Relaxed structures: In2Ga3AlN6

In In2Ga3AlN6, every N atom was replaced by P, As or Sb. Each began in the structure of In2Ga3AlN6, and the atoms and the lattice relaxed within its symmetry.

In2Ga3AlN6 (P3m1), relaxed in PBEsol:
{"group": "P3m1", "cell": {"a": 3.279, "c": 16.153}, "sites": [["Al", "1b", "1/3", "2/3", 0.0131], ["Ga", "1b", "1/3", "2/3", 0.3263], ["Ga", "1c", "2/3", "1/3", 0.1677], ["Ga", "1c", "2/3", "1/3", 0.4848], ["In", "1b", "1/3", "2/3", 0.6569], ["In", "1c", "2/3", "1/3", 0.8435], ["N", "1b", "1/3", "2/3", 0.2057], ["N", "1b", "1/3", "2/3", 0.5224], ["N", "1b", "1/3", "2/3", 0.8974], ["N", "1c", "2/3", "1/3", 0.047], ["N", "1c", "2/3", "1/3", 0.3641], ["N", "1c", "2/3", "1/3", 0.7112]]}

In2Ga3AlP6 (P3m1), relaxed in PBEsol:
{"group": "P3m1", "cell": {"a": 3.937, "c": 19.548}, "sites": [["Al", "1b", "1/3", "2/3", 0.0092], ["Ga", "1b", "1/3", "2/3", 0.3291], ["Ga", "1c", "2/3", "1/3", 0.1688], ["Ga", "1c", "2/3", "1/3", 0.4892], ["In", "1b", "1/3", "2/3", 0.6579], ["In", "1c", "2/3", "1/3", 0.8376], ["P", "1b", "1/3", "2/3", 0.2079], ["P", "1b", "1/3", "2/3", 0.5279], ["P", "1b", "1/3", "2/3", 0.8884], ["P", "1c", "2/3", "1/3", 0.0476], ["P", "1c", "2/3", "1/3", 0.3679], ["P", "1c", "2/3", "1/3", 0.7086]]}

In2Ga3AlAs6 (P3m1), relaxed in PBEsol:
{"group": "P3m1", "cell": {"a": 4.089, "c": 20.304}, "sites": [["Al", "1b", "1/3", "2/3", 0.0088], ["As", "1b", "1/3", "2/3", 0.2077], ["As", "1b", "1/3", "2/3", 0.5286], ["As", "1b", "1/3", "2/3", 0.8878], ["As", "1c", "2/3", "1/3", 0.0471], ["As", "1c", "2/3", "1/3", 0.3682], ["As", "1c", "2/3", "1/3", 0.7087], ["Ga", "1b", "1/3", "2/3", 0.3291], ["Ga", "1c", "2/3", "1/3", 0.1687], ["Ga", "1c", "2/3", "1/3", 0.4898], ["In", "1b", "1/3", "2/3", 0.6582], ["In", "1c", "2/3", "1/3", 0.8374]]}

In2Ga3AlSb6 (P3m1), relaxed in PBEsol:
{"group": "P3m1", "cell": {"a": 4.409, "c": 21.854}, "sites": [["Al", "1b", "1/3", "2/3", 0.0081], ["Ga", "1b", "1/3", "2/3", 0.3302], ["Ga", "1c", "2/3", "1/3", 0.1695], ["Ga", "1c", "2/3", "1/3", 0.4905], ["In", "1b", "1/3", "2/3", 0.6582], ["In", "1c", "2/3", "1/3", 0.8361], ["Sb", "1b", "1/3", "2/3", 0.2083], ["Sb", "1b", "1/3", "2/3", 0.5294], ["Sb", "1b", "1/3", "2/3", 0.8858], ["Sb", "1c", "2/3", "1/3", 0.0473], ["Sb", "1c", "2/3", "1/3", 0.3687], ["Sb", "1c", "2/3", "1/3", 0.7079]]}

In2Ga3AlSb6 (P3m1), relaxed in r2SCAN:
{"group": "P3m1", "cell": {"a": 4.425, "c": 21.957}, "sites": [["Al", "1b", "1/3", "2/3", 0.0077], ["Ga", "1b", "1/3", "2/3", 0.3297], ["Ga", "1c", "2/3", "1/3", 0.1689], ["Ga", "1c", "2/3", "1/3", 0.4908], ["In", "1b", "1/3", "2/3", 0.6588], ["In", "1c", "2/3", "1/3", 0.8364], ["Sb", "1b", "1/3", "2/3", 0.2081], ["Sb", "1b", "1/3", "2/3", 0.5298], ["Sb", "1b", "1/3", "2/3", 0.8858], ["Sb", "1c", "2/3", "1/3", 0.047], ["Sb", "1c", "2/3", "1/3", 0.369], ["Sb", "1c", "2/3", "1/3", 0.7081]]}
